Relaxed structures: Li2H6PtO6

In Li2H6PtO6, one Li atom in 6 was replaced by Na, Cd or Pb. All runs used one cell of 45 atoms, in which the atoms and the lattice relaxed.

Li2H6PtO6 (P-3), relaxed in r2SCAN+D3(BJ) (VASP):
{"group": "P-3", "cell": {"a": 5.294, "c": 4.411}, "sites": [["H", "6g", 0.1393, 0.3656, 0.4169], ["Li", "2d", "1/3", "2/3", 0.9539], ["O", "6g", 0.0069, 0.3256, 0.2456], ["Pt", "1a", 0, 0, 0]]}

Na substituting for Li in Li2H6PtO6 (P-3), 1 in 6, relaxed in r2SCAN+D3(BJ) (VASP):
{"group": "R3", "cell": {"a": 9.301, "c": 13.318}, "sites": [["H", "9b", 0.0263, 0.8582, 0.5292], ["H", "9b", 0.0272, 0.8605, 0.8625], ["H", "9b", 0.0294, 0.8632, 0.1943], ["H", "9b", 0.1639, 0.362, 0.1377], ["H", "9b", 0.1659, 0.3507, 0.4745], ["H", "9b", 0.1678, 0.3625, 0.8037], ["Li", "3a", 0, 0, 0.0144], ["Li", "3a", 0, 0, 0.3475], ["Li", "9b", 0.0002, 0.3319, 0.3189], ["Na", "3a", 0, 0, 0.681], ["O", "9b", 0.1007, 0.562, 0.2493], ["O", "9b", 0.1014, 0.8806, 0.2521], ["O", "9b", 0.1035, 0.8811, 0.9182], ["O", "9b", 0.2076, 0.7853, 0.4156], ["O", "9b", 0.211, 0.7734, 0.7479], ["O", "9b", 0.2153, 0.7782, 0.0818], ["Pt", "9b", 0.0045, 0.6695, 0.0001]]}

Na substituting for Li in Li2H6PtO6 (P-3), 1 in 6, relaxed in rev-vdW-DF2 (VASP):
{"group": "R3", "cell": {"a": 9.443, "c": 13.39}, "sites": [["H", "9b", 0.0253, 0.8569, 0.196], ["H", "9b", 0.0267, 0.8588, 0.5286], ["H", "9b", 0.0291, 0.8614, 0.8602], ["H", "9b", 0.165, 0.3618, 0.8047], ["H", "9b", 0.1671, 0.35, 0.1417], ["H", "9b", 0.1691, 0.3622, 0.4705], ["Li", "3a", 0, 0, 0.0142], ["Li", "3a", 0, 0, 0.6815], ["Li", "9b", 0.0005, 0.3311, 0.9851], ["Na", "3a", 0, 0, 0.3492], ["O", "9b", 0.1002, 0.563, 0.9164], ["O", "9b", 0.1009, 0.879, 0.9186], ["O", "9b", 0.1032, 0.8796, 0.5847], ["O", "9b", 0.2057, 0.7843, 0.0823], ["O", "9b", 0.209, 0.7711, 0.4147], ["O", "9b", 0.2143, 0.7776, 0.7482], ["Pt", "9b", 0.0048, 0.6697, "2/3"]]}

Cd substituting for Li in Li2H6PtO6 (P-3), 1 in 6, spin-polarized, relaxed in r2SCAN+D3(BJ) (VASP):
{"group": "R3", "cell": {"a": 9.455, "c": 13.243}, "sites": [["Cd", "3a", 0, 0, 0.3495], ["H", "9b", 0.0282, 0.849, 0.1895], ["H", "9b", 0.0333, 0.8675, 0.5295], ["H", "9b", 0.0335, 0.8674, 0.8599], ["H", "9b", 0.1617, 0.3619, 0.8057], ["H", "9b", 0.166, 0.3669, 0.147], ["H", "9b", 0.1748, 0.3684, 0.4701], ["Li", "3a", 0, 0, 0.0132], ["Li", "3a", 0, 0, 0.6839], ["Li", "9b", 0.0088, 0.3375, 0.6537], ["O", "9b", 0.0979, 0.8667, 0.2491], ["O", "9b", 0.1012, 0.8834, 0.9196], ["O", "9b", 0.1081, 0.5538, 0.2487], ["O", "9b", 0.2035, 0.4187, 0.0807], ["O", "9b", 0.2077, 0.7667, 0.4135], ["O", "9b", 0.2169, 0.7788, 0.7508], ["Pt", "9b", 0.0104, 0.6723, 0.6666]]}

Cd substituting for Li in Li2H6PtO6 (P-3), 1 in 6, spin-polarized, relaxed in rev-vdW-DF2 (VASP):
{"group": "R3", "cell": {"a": 9.582, "c": 13.325}, "sites": [["Cd", "3a", 0, 0, 0.3502], ["H", "9b", 0.0265, 0.848, 0.1896], ["H", "9b", 0.0323, 0.868, 0.5309], ["H", "9b", 0.033, 0.865, 0.859], ["H", "9b", 0.1624, 0.3619, 0.8057], ["H", "9b", 0.1682, 0.3669, 0.1468], ["H", "9b", 0.1757, 0.3668, 0.4703], ["Li", "3a", 0, 0, 0.0131], ["Li", "3a", 0, 0, 0.6874], ["Li", "9b", 0.0099, 0.3394, 0.6523], ["O", "9b", 0.0969, 0.8659, 0.2493], ["O", "9b", 0.101, 0.8821, 0.9192], ["O", "9b", 0.1061, 0.554, 0.2492], ["O", "9b", 0.2043, 0.418, 0.0796], ["O", "9b", 0.2051, 0.7644, 0.414], ["O", "9b", 0.2161, 0.7775, 0.7508], ["Pt", "9b", 0.0105, 0.6718, 0.6665]]}

Pb substituting for Li in Li2H6PtO6 (P-3), 1 in 6, spin-polarized, relaxed in r2SCAN+D3(BJ) (VASP):
{"group": "R3", "cell": {"a": 9.653, "c": 13.432}, "sites": [["H", "9b", 0.0124, 0.8547, 0.8736], ["H", "9b", 0.0127, 0.847, 0.5297], ["H", "9b", 0.034, 0.8629, 0.19], ["H", "9b", 0.1526, 0.3337, 0.4776], ["H", "9b", 0.1614, 0.3619, 0.1325], ["H", "9b", 0.179, 0.3633, 0.7996], ["Li", "3a", 0, 0, 0.0234], ["Li", "3a", 0, 0, 0.3413], ["Li", "9b", 0.0251, 0.3501, 0.9838], ["O", "9b", 0.0858, 0.862, 0.585], ["O", "9b", 0.0993, 0.8843, 0.2503], ["O", "9b", 0.1037, 0.8797, 0.9155], ["O", "9b", 0.1795, 0.3875, 0.4126], ["O", "9b", 0.1954, 0.7576, 0.7465], ["O", "9b", 0.2176, 0.7789, 0.0798], ["Pb", "3a", 0, 0, 0.7088], ["Pt", "9b", 0.0145, 0.669, 0.9991]]}

Pb substituting for Li in Li2H6PtO6 (P-3), 1 in 6, spin-polarized, relaxed in rev-vdW-DF2 (VASP):
{"group": "R3", "cell": {"a": 9.784, "c": 13.535}, "sites": [["H", "9b", 0.0119, 0.8441, 0.1959], ["H", "9b", 0.0155, 0.856, 0.5398], ["H", "9b", 0.0327, 0.8606, 0.8566], ["H", "9b", 0.1569, 0.3359, 0.144], ["H", "9b", 0.161, 0.3611, 0.8], ["H", "9b", 0.18, 0.363, 0.4664], ["Li", "3a", 0, 0, 0.0084], ["Li", "3a", 0, 0, 0.6921], ["Li", "9b", 0.0262, 0.3532, 0.6504], ["O", "9b", 0.0864, 0.8594, 0.2507], ["O", "9b", 0.0974, 0.8823, 0.9175], ["O", "9b", 0.1047, 0.8782, 0.5832], ["O", "9b", 0.1843, 0.3895, 0.0785], ["O", "9b", 0.1941, 0.7558, 0.4136], ["O", "9b", 0.2176, 0.7796, 0.7471], ["Pb", "3a", 0, 0, 0.3711], ["Pt", "9b", 0.0151, 0.6702, 0.6659]]}
